Computed properties of CeTeH (P63/mmc)

This crystal was modelled from CeSeH (P63/mmc) by replacing Se by Te.

How was it computed?
PBEsol: plane-wave DFT (our DFT code), gave the structure
MACE-MPA-0: machine-learned potential, relaxed for itself
MGGAC: meta-GGA DFT (VASP), at the PBEsol geometry

Computing times, on virtual CPUs of a shared AMD EPYC server
Method | k-points | One run
PBEsol (our DFT code) | 12×12×5 | 77 s on 1 CPU
MGGAC (VASP) | 12×12×5 | not given
r2SCAN (our DFT code) | 12×12×5 | 1.7 min on 1 CPU
MACE-MPA-0 | n/a | under 1 s on 1 CPU
One run is the wall time to compute the 6-atom cell from scratch, at fixed geometry with those k-points, plus any analysis of its bands, orbitals and charges, which differs between methods.

MGGAC is a meta-GGA whose exchange comes from a model hole and depends on the kinetic energy density alone. The density of states is a broadened average over interpolated bands, and can be 20% or more from the value at the Fermi level itself. Bulk CeTeH was computed with parallel spins. At its relaxed geometry under PBEsol, the lower of two antiparallel starts ends within 15 meV per magnetic atom, so the true order is left open.

Where are the atoms?
The crystal is hexagonal (P63/mmc). Its primitive cell in JSON:
{"lattice_angstrom": [[4.0738, 0.0, 0.0], [-2.0369, 3.5281, 0.0], [0.0, 0.0, 8.5252]], "species": ["H", "H", "Te", "Te", "Ce", "Ce"], "fractional": [[0.3333, 0.6667, 0.75], [0.6667, 0.3333, 0.25], [0.0, 0.0, 0.0], [0.0, 0.0, 0.5], [0.3333, 0.6667, 0.25], [0.6667, 0.3333, 0.75]]}

What is known of its stability?
At 0 K, PBEsol finds no imaginary vibration at the zone centre.

What does the calculation predict?
Property | PBEsol | MACE-MPA-0 | MGGAC
Formation energy (eV/atom) | −1.089 | −1.129 | n/a
Spin moment per atom (μB) | 0.33 | n/a | 0.33
Volume per atom (Å³) | 20.42 | 21.26 | n/a
Bulk modulus (GPa) | 67 | 57 | n/a
Density of states at E_F (states/eV per atom) | 2.35 | n/a | 1.90

It has no band gap in PBEsol, and the states at the Fermi level are mainly Ce f.

What has been measured?
A sample of this composition has been made, with a cell that fits P-6m2 (quoted by Wikipedia contributors (n.d.)).